Computed properties of Ca5SeS3Te (Cm)

This crystal was built from Sr5Se4Te (I4/m) by replacing 75% of the Se by S in an ordered pattern, then replacing Sr by Ca.

The geometry is from r2SCAN (our DFT code, 500 eV cutoff) under symmetry constraints. Single-point runs followed with the hybrid HSE06 (our DFT code). Values from PBEsol (our DFT code) and the machine-learned potential PET-MAD-S 1.6 follow a separate relaxation.

Computing times, on virtual CPUs of a shared AMD EPYC server
Method | k-points | One run
r2SCAN (our DFT code) | 5×5×5 | 2.4 min on 1 CPU
PBEsol (our DFT code) | 5×5×5 | 94 s on 1 CPU
r2SCAN+D4 (our DFT code) | 5×5×5 | 70 s on 1 CPU
LMBJ (VASP) | 5×5×5 | not given
HSE06 (our DFT code) | 3×3×3 | 91 s on 1 CPU
RS-DDH (our DFT code) | 3×3×3 | 1.8 min on 1 CPU
PET-MAD-S 1.6 | n/a | under 1 s on 1 CPU
One run is the wall time to compute the 10-atom cell from scratch, at fixed geometry with those k-points, plus any analysis of its bands, orbitals and charges, which differs between methods. One run of RS-DDH (our DFT code) leaves out the run for its permittivity.

Spin-orbit coupling is left out of the properties listed below, though the crystal holds Te. The formation energy's elemental references include the S8 molecule.

The crystal is monoclinic (Cm). Its primitive cell in fractional coordinates:
a, b, c = 7.221, 7.221, 7.199 Å; α, β, γ = 99.69°, 99.73°, 131.58°
S 0.1038 0.6986 0.8024
S 0.8977 0.3013 0.199
S 0.6972 0.8976 0.5948
Se 0.3014 0.1041 0.4055
Ca 0.9943 0.997 0.9913
Ca 0.1818 0.3984 0.5802
Ca 0.8152 0.6087 0.4239
Ca 0.614 0.1866 0.8006
Ca 0.3944 0.8095 0.204
Te 0.5003 0.498 0.9983

Property | r2SCAN | HSE06 | PBEsol | PET-MAD-S 1.6
Band gap (eV) | 2.42 | 2.93 | 1.80 | n/a
Formation energy (eV/atom) | −2.290 | n/a | −2.032 | −2.304
Volume per atom (Å³) | 25.59 | n/a | 24.71 | 25.60
Mean static permittivity | 12.5 | n/a | 13.4 | n/a
Bulk modulus (GPa) | n/a | n/a | 53 | 52
Harmonic-mean hole mass (m_e) | 0.52 | n/a | n/a | n/a

In r2SCAN the gap is indirect; the valence edge is mainly Te p, S p and Se p; the conduction edge is mainly Ca d.

At 0 K, r2SCAN finds no imaginary vibration at the zone centre.